Relaxed structures: MoS2

Shear strain was applied to MoS2 between [11-20] and [0001]. The strain is the decrease of the right angle between them, in hundredths of a radian. Only the atoms relaxed in the strained cells.

MoS2 (R3m), +2.25% shear strain between [11-20] and [0001], relaxed in HSE06+D3 (VASP):
3
Lattice="-1.5679 -0.0181 2.7157 -3.1358 -0.0362 0 1.4997 -6.1941 -0.9052" pbc="T T T"
Mo 0 0 0
S -1.653 -4.683 0.905
S -3.119 -1.582 1.811

MoS2 (R3m), +2.25% shear strain between [11-20] and [0001], relaxed in rev-vdW-DF2 (VASP):
3
Lattice="-1.5851 -0.0178 2.7454 -3.1702 -0.0357 0 1.5161 -6.1095 -0.9151" pbc="T T T"
Mo 0 0 0
S -1.67 -4.578 0.915
S -3.155 -1.602 1.831

MoS2 (R3m), +2.25% shear strain between [11-20] and [0001], relaxed in r2SCAN+D3(BJ) (VASP):
3
Lattice="-1.5857 -0.0179 2.7465 -3.1714 -0.0357 0 1.5168 -6.1157 -0.9155" pbc="T T T"
Mo 0 0 0
S -1.67 -4.599 0.915
S -3.156 -1.587 1.831

MoS2 (R3m), +2.25% shear strain between [11-20] and [0001], relaxed in r2SCAN+rVV10 (VASP):
3
Lattice="-1.588 -0.018 2.7505 -3.176 -0.036 0 1.519 -6.1672 -0.9168" pbc="T T T"
Mo 0 0 0
S -1.673 -4.649 0.917
S -3.16 -1.589 1.834

MoS2 (R3m), +2.25% shear strain between [11-20] and [0001], relaxed in LDA (SIESTA):
3
Lattice="-1.5657 -0.0174 2.7119 -3.1315 -0.0347 0 1.4976 -5.9498 -0.904" pbc="T T T"
Mo 0 0 0
S -1.649 -4.425 0.904
S -3.117 -1.594 1.808

MoS2 (R3m), +4.5% shear strain between [11-20] and [0001], relaxed in HSE06+D3 (VASP):
3
Lattice="-1.5679 -0.0362 2.7157 -3.1358 -0.0723 0 1.4315 -6.176 -0.9052" pbc="T T T"
Mo 0 0 0
S -1.737 -4.702 0.905
S -3.103 -1.618 1.811

MoS2 (R3m), +4.5% shear strain between [11-20] and [0001], relaxed in rev-vdW-DF2 (VASP):
3
Lattice="-1.5851 -0.0357 2.7454 -3.1702 -0.0713 0 1.4472 -6.0917 -0.9151" pbc="T T T"
Mo 0 0 0
S -1.754 -4.597 0.914
S -3.139 -1.637 1.831

MoS2 (R3m), +4.5% shear strain between [11-20] and [0001], relaxed in r2SCAN+D3(BJ) (VASP):
3
Lattice="-1.5857 -0.0357 2.7465 -3.1714 -0.0714 0 1.4478 -6.0978 -0.9155" pbc="T T T"
Mo 0 0 0
S -1.755 -4.618 0.914
S -3.14 -1.622 1.832

MoS2 (R3m), +4.5% shear strain between [11-20] and [0001], relaxed in r2SCAN+rVV10 (VASP):
3
Lattice="-1.588 -0.036 2.7505 -3.176 -0.072 0 1.4499 -6.1492 -0.9168" pbc="T T T"
Mo 0 0 0
S -1.758 -4.668 0.916
S -3.144 -1.624 1.835

MoS2 (R3m), +4.5% shear strain between [11-20] and [0001], relaxed in LDA (SIESTA):
3
Lattice="-1.5657 -0.0347 2.7119 -3.1315 -0.0695 0 1.4295 -5.9325 -0.904" pbc="T T T"
Mo 0 0 0
S -1.732 -4.443 0.903
S -3.102 -1.628 1.809

MoS2 (R3m), +6.75% shear strain between [11-20] and [0001], relaxed in HSE06+D3 (VASP):
3
Lattice="-1.5679 -0.0542 2.7157 -3.1358 -0.1085 0 1.3633 -6.1579 -0.9052" pbc="T T T"
Mo 0 0 0
S -1.822 -4.722 0.904
S -3.086 -1.652 1.812

MoS2 (R3m), +6.75% shear strain between [11-20] and [0001], relaxed in rev-vdW-DF2 (VASP):
3
Lattice="-1.5851 -0.0535 2.7454 -3.1702 -0.107 0 1.3783 -6.0739 -0.9151" pbc="T T T"
Mo 0 0 0
S -1.839 -4.616 0.913
S -3.123 -1.671 1.833

MoS2 (R3m), +6.75% shear strain between [11-20] and [0001], relaxed in r2SCAN+D3(BJ) (VASP):
3
Lattice="-1.5857 -0.0535 2.7465 -3.1714 -0.1071 0 1.3788 -6.08 -0.9155" pbc="T T T"
Mo 0 0 0
S -1.839 -4.637 0.913
S -3.125 -1.657 1.834

MoS2 (R3m), +6.75% shear strain between [11-20] and [0001], relaxed in r2SCAN+rVV10 (VASP):
3
Lattice="-1.588 -0.054 2.7505 -3.176 -0.108 0 1.3808 -6.1312 -0.9168" pbc="T T T"
Mo 0 0 0
S -1.843 -4.687 0.915
S -3.128 -1.659 1.836

MoS2 (R3m), +6.75% shear strain between [11-20] and [0001], relaxed in LDA (SIESTA):
3
Lattice="-1.5657 -0.0521 2.7119 -3.1315 -0.1042 0 1.3615 -5.9151 -0.904" pbc="T T T"
Mo 0 0 0
S -1.815 -4.462 0.901
S -3.087 -1.661 1.811
